Crystal record: Co6SnO8 (I4/mmm)

The starting structure is that of Cu6PbO8 (Fm-3m), with Cu replaced by Co, and Pb replaced by Sn.

Method
VASP relaxed the atoms and the lattice in PBE+U, with PBE PAW potentials (O, Co, Sn_d), a 520 eV cutoff, Gaussian smearing of 0.05 eV, U = 3.32 eV on Co d and 4×4×4 k-points along the computed cell's own vectors. r2SCAN was run once at that geometry, with no U, from the same starting spins. The spins are collinear and spin–orbit coupling is left out, so no moment has an orbital part. An atom's moment is the part within a sphere round it, so the atoms' moments needn't add up to the cell's. In a test, such moments on V to Ni lay typically 0.2 to 0.4 μB from measured ordered moments. In a test, a search of spin orders like the one below ended with antiparallel spins for three in four known antiferromagnets, and with parallel ones for seven in eight ferromagnets.

Computing times, on virtual CPUs of a shared Intel Xeon server
Method | k-points | Work | Runs | Total CPU time
PBE+U (VASP) | 4×4×4 | 1 cell of 15 atoms, relaxed | 16 | 6.7 h
r2SCAN (VASP) | 4×4×4 | 1 cell of 15 atoms, fixed geometry | 1 | 59 min
A total includes any relaxation, mostly from another method's geometry, and further runs for band edges, spin states, other properties or references, whose cells and meshes can differ.

The relaxed crystal lies within 0.1 Å of the higher symmetry Fm-3m. In a test of crystals so near a higher symmetry, about one in twenty had stopped over 1 meV per atom short of its minimum. The PBE+U formation energy is against the pure elements, each relaxed by the same method but with no U on Co. It includes the fitted corrections of Wang et al. (2021) that the Materials Project uses: −0.687 eV for each O and −1.638 eV for each Co. In a test on known compounds, such values lay typically 0.05 eV per atom from measured enthalpies, and over 0.18 in one case of ten. It doesn't show whether the crystal is stable against other compounds.

Structure
The crystal is tetragonal (I4/mmm). Its 15-atom cell in fractional coordinates:
a, b, c = 6.651, 6.634, 6.634 Å; α, β, γ = 60.17°, 59.92°, 59.92°
O 0.3609 0.9163 0.362
O 0.638 0.6391 0.6391
O 0.362 0.3609 0.3609
O 0.0837 0.6391 0.6391
O 0.3609 0.362 0.9163
O 0.9163 0.3609 0.3609
O 0.6391 0.638 0.0837
O 0.6391 0.0837 0.638
Co 0 0.5 0
Co 0 0.5 0.5
Co 0.5 0.5 0
Co 0.5 0 0.5
Co 0.5 0 0
Co 0 0 0.5
Sn 0.5 0.5 0.5

Spin moments in μB, in the same order of atoms:
PBE+U: −0.05 0.05 0.05 0.05 −0.05 0.05 −0.05 −0.05 2.62 2.64 −2.62 2.62 −2.64 −2.62 0.00
r2SCAN: −0.06 0.06 0.06 0.06 −0.06 0.06 −0.06 −0.06 2.48 2.53 −2.48 2.48 −2.53 −2.48 0.00

Results
Property | Method and value
Net spin moment of the 15-atom cell | PBE+U gives 0.00 μB, r2SCAN gives 0.00 μB
Formation energy | PBE+U gives −1.277 eV/atom
Volume | PBE+U gives 13.80 Å³ per atom

In PBE+U the state given has antiparallel spins that cancel, and a gap at the computed k-points. Its spins started with sizes of 4 μB on Co. The crystal was first relaxed from a start with parallel spins, and two other patterns of signs were then tried at that geometry. The lower lay 95 meV per atom of Co below the first state, so it was relaxed in its turn and is the one given. The first had parallel spins, with a net moment of 17.97 μB for this cell. An order that wasn't tried may lie lower. The relaxation kept the symmetry of the atoms and their starting spins. Any distortions of under 0.02 Å were then averaged out. The crystal started in the space group Fm-3m and ended in I4/mmm. That change may belong to this one state at 0 K, and need not be seen in a sample.